Computed properties of NaHfPO5 (C2/c)

This crystal was built from AgZrPO5 (C2/c) by replacing Ag by Na, then replacing Zr by Hf.

Structure relaxed by HSE06 in the program VASP. Relaxed separately: r2SCAN (VASP) and the machine-learned potential SevenNet-0+D3(BJ).

Computing times, on virtual CPUs of a shared Intel Xeon server
Method | k-points | One run
HSE06 (VASP) | 3×3×2 | 12 min on 16 CPUs
r2SCAN (VASP) | 5×5×4 | 4.8 min on 4 CPUs
revTPSS (VASP) | 5×5×4 | 8.4 min on 2 CPUs
TASK (VASP) | 5×5×4 | 4 min on 2 CPUs
B1WC (VASP) | 3×3×2 | 4.1 min on 16 CPUs
HSE06+BSE (VASP) | 4×4×3 | 15 min on 16 CPUs
SevenNet-0+D3(BJ) | n/a | under 1 s on 1 CPU
One run is the wall time to compute the 16-atom cell from scratch, at fixed geometry with those k-points, plus any analysis of its bands, orbitals and charges, which differs between methods. Semilocal runs correct the energies, forces and stresses of HSE06 (VASP) for a coarse k-mesh, and a single run's time leaves them out. The time of a method with +BSE in its name includes its semilocal bands and screening, but not the run whose gap it borrows.

The formation energy's elemental references include orthorhombic P. The HSE06 k-mesh is coarse, which can put its gap about 0.05 eV off.

The crystal is monoclinic (C2/c). Its primitive cell in fractional coordinates:
a, b, c = 5.562, 5.562, 7.443 Å; α, β, γ = 105.87°, 105.87°, 102.21°
O 0.9231 0.0769 0.75
O 0.0769 0.9231 0.25
O 0.8535 0.3025 0.1261
O 0.1465 0.6975 0.8739
O 0.6975 0.1465 0.3739
O 0.3025 0.8535 0.6261
O 0.7449 0.6119 0.3882
O 0.2551 0.3881 0.6118
O 0.3881 0.2551 0.1118
O 0.6119 0.7449 0.8882
P 0.3265 0.6735 0.75
P 0.6735 0.3265 0.25
Hf 0 0 0.5
Hf 0 0 0
Na 0.6705 0.3295 0.75
Na 0.3295 0.6705 0.25

Property | Method and value
Band gap (eV) | HSE06 gives 6.44, r2SCAN gives 5.27
Formation energy (eV/atom) | HSE06 gives −2.938, r2SCAN gives −3.050, SevenNet-0+D3(BJ) gives −2.857
Volume per atom (Å³) | HSE06 gives 12.66, r2SCAN gives 12.49, SevenNet-0+D3(BJ) gives 12.62
Bulk modulus (GPa) | SevenNet-0+D3(BJ) gives 78
Harmonic-mean electron mass (m_e) | r2SCAN gives 1.031

In HSE06 the gap is nearly direct; the valence edge is mainly O p and Hf p; the conduction edge is mainly Hf d. Excitons were added by the Bethe-Salpeter equation (HSE06+BSE, in VASP), on r2SCAN bands moved rigidly to the gap of HSE06. In tests, such excitons' binding energies lay 10 to 90% above those of published calculations. The ions are held still. In a polar crystal their screening weakens the real binding, at times severalfold if it is well under 1 eV. The equation's k-mesh and limited bands can put its refractive index 5% off, or 10% near the absorption edge. HSE06's gap is often 1 to 3 eV too narrow in a wide-gap crystal, and about 1 eV in a thin film, which puts the excitons too low by as much, and an index up to 15% too high. In HSE06+BSE, the lowest direct exciton's binding energy is 1.59 eV, the lowest bright exciton's energy is 5.10 eV and the mean refractive index at 589 nm is 1.81. The binding energy counts from the smallest direct gap, and that exciton is dark or weak.

At 0 K, SevenNet-0+D3(BJ) finds it unstable, with imaginary vibration in a supercell of 64 atoms (down to 26i cm⁻¹).